Relaxed structures: TiVZn4

Films of TiVZn4 were cut with (110) or (101) faces. Each has the bulk's composition, and bare surfaces. The in-plane lattice was held at the bulk's, and all atoms relaxed.

The (110) surface of TiVZn4 (P4/mmm), 7.7 Å film, spin-polarized, relaxed in r2SCAN (doubtful):
24
Lattice="11.1555 0 0 0 3.8888 0 0 0 18.7642" pbc="T T F"
Zn 2.021 0 6.35
Zn 9.134 0 6.35
Ti 0 1.944 6.351
Zn 3.655 1.944 6.428
Zn 7.5 1.944 6.428
V 5.578 0 6.585
Ti 0 0 8.227
V 5.578 1.944 8.331
Zn 1.871 1.944 8.408
Zn 9.284 1.944 8.408
Zn 3.671 0 8.458
Zn 7.484 0 8.458
Zn 3.671 1.944 10.306
Zn 7.484 1.944 10.306
Zn 1.871 0 10.356
V 5.578 0 10.433
Zn 9.284 0 10.356
Ti 0 1.944 10.537
V 5.578 1.944 12.179
Zn 3.655 0 12.337
Zn 7.5 0 12.337
Ti 0 0 12.413
Zn 2.021 1.944 12.415
Zn 9.134 1.944 12.415

The (101) surface of TiVZn4 (P4/mmm), 10.6 Å film, relaxed in r2SCAN:
24
Lattice="11.4893 0 0 0 2.7498 0 0 0 22.6968" pbc="T T F"
Zn 1.682 1.375 6.439
Zn 7.074 0 6.458
Ti 10.921 0 7.213
V 5.162 1.375 7.639
Zn 8.684 1.375 7.97
Zn 3.02 0 8.177
Zn 0.912 1.375 9.081
Zn 6.739 0 9.237
Ti 10.182 0 9.94
V 4.534 1.375 10.002
Zn 2.361 0 10.844
Zn 8.037 1.375 11
Zn 0.264 1.375 11.697
Zn 5.94 0 11.853
V 3.767 1.375 12.695
Ti 9.608 0 12.757
Zn 1.562 0 13.46
Zn 7.389 1.375 13.616
Zn 5.281 0 14.52
Zn 11.107 1.375 14.727
V 3.139 1.375 15.058
Ti 8.869 0 15.483
Zn 1.227 0 16.239
Zn 6.619 1.375 16.258

The (101) surface of TiVZn4 (P4/mmm), 10.6 Å film, relaxed in PBEsol:
24
Lattice="11.5338 0 0 0 2.7173 0 0 0 22.6968" pbc="T T F"
Zn 7.065 0 6.494
Zn 1.647 1.359 6.473
Ti 10.939 0 7.257
V 5.172 1.359 7.686
Zn 8.698 1.359 8.002
Zn 3.021 0 8.197
Zn 0.895 1.359 9.102
Zn 6.744 0 9.267
Ti 10.211 0 9.952
V 4.535 1.359 10.025
Zn 2.373 0 10.847
Zn 8.077 1.359 11.006
Zn 0.256 1.359 11.691
Zn 5.96 0 11.85
Ti 9.656 0 12.744
V 3.798 1.359 12.671
Zn 1.589 0 13.429
Zn 7.438 1.359 13.595
Zn 5.312 0 14.499
Zn 11.169 1.359 14.695
V 3.161 1.359 15.011
Ti 8.928 0 15.44
Zn 1.268 0 16.202
Zn 6.686 1.359 16.223
